Relaxed structures: RbBi2

One point defect at a time was put into RbBi2: Rb vacancy; Ar interstitial. The perfect cell has 24 atoms. Its lattice was held, and the atoms relaxed.

A neutral Rb vacancy in RbBi2 (Fd-3m), 24-atom cell, relaxed in PBEsol (Quantum ESPRESSO):
{"group": "P-43m", "cell": {"a": 9.494}, "sites": [["Bi", "4e", 0.3733, 0.3733, 0.3733], ["Bi", "12i", 0.1262, 0.1262, 0.3766], ["Rb", "3c", 0, 0.5, 0.5], ["Rb", "4e", 0.2406, 0.2406, 0.7594]]}

A neutral Ar interstitial in RbBi2 (Fd-3m), 24-atom cell, relaxed in PBEsol (Quantum ESPRESSO):
25
Lattice="0 -9.4935 0 -9.4935 0 0 0 0 -9.4935" pbc="T T T"
Rb -9.465 -9.465 -9.422
Bi -3.49 -8.338 -8.266
Ar -5.91 -5.91 -8.263
Bi -1.168 -5.914 -8.266
Bi -8.338 -3.49 -8.266
Bi -5.914 -1.168 -8.266
Rb -2.363 -2.363 -7.114
Rb -7.516 -7.516 -6.673
Bi -1.295 -8.338 -5.843
Bi -3.488 -5.914 -5.841
Bi -5.914 -3.488 -5.841
Bi -8.338 -1.295 -5.843
Rb -4.76 -9.464 -4.716
Rb -9.464 -4.76 -4.716
Bi -3.489 -3.489 -3.65
Bi -5.914 -5.914 -3.523
Bi -1.167 -1.167 -3.521
Bi -8.336 -8.336 -3.395
Rb -2.362 -7.068 -2.324
Rb -7.068 -2.362 -2.324
Bi -5.914 -8.336 -1.197
Bi -8.336 -5.914 -1.197
Bi -1.039 -3.49 -1.197
Bi -3.49 -1.039 -1.197
Rb -4.315 -4.315 -0.38
